Relaxed structures: SrTe

Biaxial strain was applied to SrTe in the (001) plane. Positive strain is tensile. The atoms and the rest of the lattice relaxed, so that the only stress is the imposed one.

SrTe (Fm-3m), -1.5% biaxial strain in the (001) plane, relaxed in PBEsol (VASP):
{"group": "I4/mmm", "cell": {"a": 4.607, "c": 6.638}, "sites": [["Sr", "2a", 0, 0, 0], ["Te", "2b", 0, 0, 0.5]]}

SrTe (Fm-3m), +1.5% biaxial strain in the (001) plane, relaxed in PBEsol (VASP):
{"group": "I4/mmm", "cell": {"a": 4.747, "c": 6.59}, "sites": [["Sr", "2a", 0, 0, 0], ["Te", "2b", 0, 0, 0.5]]}

SrTe (Fm-3m), +3% biaxial strain in the (001) plane, relaxed in PBEsol (VASP):
{"group": "I4/mmm", "cell": {"a": 4.817, "c": 6.567}, "sites": [["Sr", "2a", 0, 0, 0], ["Te", "2b", 0, 0, 0.5]]}

SrTe (Fm-3m), +3% biaxial strain in the (001) plane, other dimensions held, relaxed in PBEsol (VASP):
{"group": "I4/mmm", "cell": {"a": 4.817, "c": 6.614}, "sites": [["Sr", "2a", 0, 0, 0], ["Te", "2b", 0, 0, 0.5]]}
